Relaxed structures: Mo2CB

One point defect at a time was put into Mo2CB: B vacancy; C interstitial; B interstitial. The perfect cell has 28 atoms. Its lattice was held, and the atoms relaxed.

Mo2CB (R-3m), relaxed in LDA (VASP):
{"group": "R-3m", "cell": {"a": 3.105, "c": 15.056}, "sites": [["B", "3b", 0, 0, 0.5], ["C", "3a", 0, 0, 0], ["Mo", "6c", 0, 0, 0.2579]]}

A neutral B vacancy in Mo2CB (R-3m), 28-atom cell, relaxed in LDA (VASP):
{"group": "R-3", "cell": {"a": 8.214, "c": 15.056}, "sites": [["B", "18f", 0.0476, 0.2381, 0.6671], ["C", "3b", 0, 0, 0.5], ["C", "18f", 0.047, 0.2361, 0.1638], ["Mo", "6c", 0, 0, 0.2406], ["Mo", "18f", 0.041, 0.2335, 0.4208], ["Mo", "18f", 0.047, 0.2516, 0.9082]]}

A neutral C interstitial in Mo2CB (R-3m), 28-atom cell, relaxed in LDA (VASP):
29
Lattice="1.5523 -4.4811 5.0185 4.6569 -0.8962 -5.0185 3.1046 3.5849 5.0185" pbc="T T T"
Mo 4.753 -0.981 -1.257
C 4.62 -2.762 -0.074
C 3.143 -0.091 -0.065
C 6.218 -0.055 0.05
C 7.69 2.612 0.096
Mo 3.101 -1.829 0.961
Mo 1.584 0.835 1.124
Mo 6.171 -1.88 1.174
Mo 4.673 0.791 1.216
Mo 7.812 0.83 1.197
Mo 4.529 -4.467 1.255
B 6.298 -3.703 2.43
B 3.106 1.818 2.428
B 1.635 -1.022 2.525
B 4.581 -1.025 2.527
B 7.67 -1.011 2.465
B 6.21 1.739 2.497
C 3.096 -3.502 2.581
B 3.109 -1.926 3.183
Mo 4.62 2.763 3.747
Mo 4.944 -2.883 3.841
Mo 7.796 -2.786 3.808
Mo 6.12 -0.102 3.809
Mo 3.107 0.217 3.808
Mo 1.303 -2.92 3.86
C 3.129 -1.867 4.844
C 4.655 0.887 4.95
C 6.246 -1.876 5.061
Mo 4.681 -0.899 6.221

A neutral B interstitial in Mo2CB (R-3m), 28-atom cell, relaxed in LDA (VASP):
{"group": "R3", "cell": {"a": 8.214, "c": 15.056}, "sites": [["B", "3a", 0, 0, 0.12], ["B", "3a", 0, 0, 0.4992], ["B", "9b", 0.0438, 0.2243, 0.1637], ["B", "9b", 0.155, 0.7237, 0.5029], ["C", "3a", 0, 0, 0.01], ["C", "9b", 0.0471, 0.2334, 0.6616], ["C", "9b", 0.1426, 0.7092, 0.0026], ["Mo", "3a", 0, 0, 0.2675], ["Mo", "3a", 0, 0, 0.7453], ["Mo", "9b", 0.0406, 0.2435, 0.4132], ["Mo", "9b", 0.0514, 0.2409, 0.922], ["Mo", "9b", 0.1138, 0.7239, 0.7434], ["Mo", "9b", 0.1442, 0.7211, 0.2517]]}
